Computed properties of SrPd2In (Pmmn)

SrPd2In was built from SrPd2In (P63/mmc) by relaxing it anew from a structure of space group Pmmn.

How was it computed?
VASP relaxed the cell in r2SCAN, with PBE PAW potentials (Sr_sv, Pd, In_d), a 450 eV cutoff, Gaussian smearing of 0.1 eV. A copy was also relaxed with PBEsol (VASP) and the machine-learned potential SevenNet-l3i5.

Computing times, on virtual CPUs of a shared AMD EPYC server
Method | k-points | One run
r2SCAN (VASP) | 8×6×7 | not given
r2SCAN (GPAW) | 8×6×7 | 12 min on 8 CPUs
PBEsol (VASP) | 8×6×7 | not given
TASK (VASP) | 8×6×7 | not given
SevenNet-l3i5 | n/a | under 1 s on 1 CPU
One run is the wall time to compute the 8-atom cell from scratch, at fixed geometry with those k-points, plus any analysis of its bands, orbitals and charges, which differs between methods.

The density of states is a broadened average over interpolated bands, and can be 20% or more from the value at the Fermi level itself.

Where are the atoms?
The crystal is orthorhombic (Pmmn). Its primitive cell in extended XYZ format, in Å:
8
Lattice="4.601 0 0 0 7.1399 0 0 0 5.8304" pbc="T T T"
Sr 2.301 3.57 0.884
Sr 0 0 4.947
Pd 2.301 2.155 3.689
Pd 0 1.414 2.142
Pd 2.301 4.984 3.689
Pd 0 5.725 2.142
In 2.301 0 1.986
In 0 3.57 3.844

What does the calculation predict?
Formation energy (eV/atom): r2SCAN gives −0.696, PBEsol gives −0.614, SevenNet-l3i5 gives −0.651
Volume per atom (Å³): r2SCAN gives 23.94, PBEsol gives 23.18, SevenNet-l3i5 gives 23.96
Bulk modulus (GPa): SevenNet-l3i5 gives 46
Density of states at E_F (states/eV per atom): r2SCAN gives 0.34, PBEsol gives 0.36

It has no band gap in r2SCAN, and the states at the Fermi level are mainly Pd d and Pd p.

What is known of its stability?
At 0 K, SevenNet-l3i5 finds no imaginary vibration in a supercell of 64 atoms.